Magnetic moments of Y2Fe17B3 (R-3m)

The starting structure is that of Y2Fe17C3 (R-3m), with C replaced by B.

VASP relaxed the atoms and the lattice in PBE, with PBE PAW potentials (B, Fe_pv, Y_sv), a 520 eV cutoff, Gaussian smearing of 0.1 eV and 4×4×4 k-points along the computed cell's own vectors. The spins are collinear and spin–orbit coupling is left out, so no moment has an orbital part. An atom's moment is the part within a sphere round it, so the atoms' moments needn't add up to the cell's. In a test, such moments on V to Ni lay typically 0.2 to 0.4 μB from measured ordered moments.

Computing times, on virtual CPUs of a shared Intel Xeon server
Method | k-points | Work | Runs | Total CPU time
PBE (VASP) | 4×4×4 | 1 cell of 22 atoms, relaxed | 2 | 68 min
A total includes any relaxation, mostly from another method's geometry, and further runs for band edges, spin states, other properties or references, whose cells and meshes can differ.

The PBE formation energy is against the pure elements, each relaxed by the same method, and has no fitted corrections. In a test on known compounds, such values lay typically 0.05 eV per atom from measured enthalpies, and over 0.18 in one case of ten. It doesn't show whether the crystal is stable against other compounds.

The crystal is trigonal (R-3m). Its 22-atom cell in POSCAR format:
Y2Fe17B3
1.0
4.352 2.5126 4.1654
-4.352 2.5126 4.1654
0 -5.0252 4.1654
B Fe Y
3 17 2
Direct
0.5 0.5 0
0.5 0 0.5
0 0.5 0.5
0 0 0.5
0 0.5 0
0.5 0 0
0.279 0.721 0
0.721 0 0.279
0 0.279 0.721
0.279 0 0.721
0 0.721 0.279
0.721 0.279 0
0.3391 0.3391 0.85
0.3391 0.85 0.3391
0.85 0.3391 0.3391
0.6609 0.6609 0.15
0.6609 0.15 0.6609
0.15 0.6609 0.6609
0.9042 0.9042 0.9042
0.0958 0.0958 0.0958
0.6564 0.6564 0.6564
0.3436 0.3436 0.3436

Spin moments in μB, in the same order of atoms:
PBE: −0.17 −0.17 −0.17 2.46 2.46 2.46 1.80 1.80 1.80 1.80 1.80 1.80 2.19 2.19 2.19 2.19 2.19 2.19 2.63 2.63 −0.35 −0.35

Property | Method and value
Net spin moment of the 22-atom cell | PBE gives 34.43 μB
Formation energy | PBE gives −0.088 eV/atom
Volume | PBE gives 12.42 Å³ per atom

In PBE the state given has antiparallel spins that don't cancel, and no gap or one of under 0.1 eV. Its spins started with sizes of 3 μB on Fe. The crystal was relaxed from a start with parallel spins. No other order was tried, so the true one is left open. The relaxation kept the symmetry of the atoms and their starting spins. Any distortions of under 0.02 Å were then averaged out.